Relaxed structures from a DFT study of Mo on Ce's site in CeO2 (Fm-3m)

They can include metastable forms and reference structures, such as a clean host or a free molecule. Learned potentials proposed many of the starting structures, and made any amorphous part.

A periodic cell (Ce19MoO40, charge +1, net moment 1 μB), relaxed in DD-RSH-CAM:
60
Lattice="-2.7188 5.4377 8.1565 8.1565 5.4377 2.7188 -8.1565 5.4377 -2.7188" pbc="T T T"
Mo -8.148 5.454 -2.695
O -4.272 4.008 -1.3
O -6.669 6.972 -1.098
Ce -2.801 2.791 -0.092
Ce -5.433 5.526 0.056
Ce -2.727 8.118 0.068
O 1.044 9.853 1.02
O -1.342 3.811 1.284
O -4.111 6.867 1.319
O 1.276 7.058 1.297
O 1.363 4.326 1.43
O -1.389 6.573 1.434
O 3.971 6.744 1.362
O -4.182 9.588 1.371
O -4.095 4.152 1.464
O -6.804 6.724 1.5
O -1.554 9.249 1.556
Ce 0.067 2.759 2.713
Ce 2.76 5.485 2.718
Ce -5.44 8.141 2.732
Ce -2.76 10.783 2.725
Ce -2.736 5.379 2.758
Ce -0.085 8.089 2.777
O 7.081 6.428 3.763
O -9.298 9.264 3.842
O 1.357 9.436 3.888
O -1.397 12.294 3.916
O -1.358 4.148 3.973
O -4.059 6.726 3.985
O 1.452 6.721 4.042
O 1.309 4.001 4.123
O 4.232 6.868 4.081
O -4.02 9.456 4.059
O -6.694 9.557 4.107
O -1.353 9.585 4.13
O -4.132 12.162 4.067
O -1.301 6.865 4.258
Ce 0.07 5.34 5.408
Ce 2.719 8.144 5.436
Ce -2.795 8.221 5.436
Ce 0.004 10.819 5.401
Ce -5.475 10.94 5.416
Ce -2.622 13.54 5.367
O -4.304 7.084 6.596
O 1.396 9.601 6.649
O 1.296 6.791 6.696
O -1.328 12.053 6.726
O -1.484 9.365 6.788
O -4.186 9.747 6.784
O -6.686 12.128 6.831
O -3.998 12.511 6.834
O 1.389 12.292 6.874
O 4.084 9.443 6.978
O -1.692 6.446 7.121
Ce -2.722 10.882 8.145
Ce 2.702 10.963 8.128
Ce -0.005 13.553 8.08
Ce 0.044 8.199 8.214
O 1.618 9.52 9.532
O 4.435 9.905 9.841
